Relaxed structures: RbLuSe2

In RbLuSe2, one Se atom in 14 was replaced by As or Sb. All runs used one cell of 28 atoms, in which the atoms and the lattice relaxed.

As substituting for Se in RbLuSe2 (R-3m), 1 in 14, spin-polarized, relaxed in PBE (VASP):
{"group": "R3", "cell": {"a": 11.061, "c": 23.859}, "sites": [["As", "3a", 0, 0, 0.6564], ["Lu", "3a", 0, 0, 0.9284], ["Lu", "9b", 0.0485, 0.8063, 0.5959], ["Lu", "9b", 0.1424, 0.4289, 0.9286], ["Rb", "3a", 0, 0, 0.4292], ["Rb", "9b", 0.0471, 0.809, 0.0954], ["Rb", "9b", 0.1423, 0.427, 0.4278], ["Se", "3a", 0, 0, 0.1978], ["Se", "9b", 0.0458, 0.8102, 0.3259], ["Se", "9b", 0.0497, 0.8116, 0.8643], ["Se", "9b", 0.1432, 0.4306, 0.6592], ["Se", "9b", 0.1437, 0.4298, 0.1989]]}

Sb substituting for Se in RbLuSe2 (R-3m), 1 in 14, spin-polarized, relaxed in PBE (VASP):
{"group": "R3", "cell": {"a": 11.063, "c": 24.169}, "sites": [["Lu", "3a", 0, 0, 0.9282], ["Lu", "9b", 0.0498, 0.804, 0.5937], ["Lu", "9b", 0.1426, 0.4303, 0.9281], ["Rb", "3a", 0, 0, 0.4283], ["Rb", "9b", 0.0433, 0.806, 0.094], ["Rb", "9b", 0.1337, 0.4164, 0.4316], ["Sb", "3a", 0, 0, 0.6668], ["Se", "3a", 0, 0, 0.1972], ["Se", "9b", 0.0459, 0.81, 0.3248], ["Se", "9b", 0.0505, 0.8123, 0.8643], ["Se", "9b", 0.1424, 0.4302, 0.6579], ["Se", "9b", 0.1455, 0.4292, 0.1988]]}
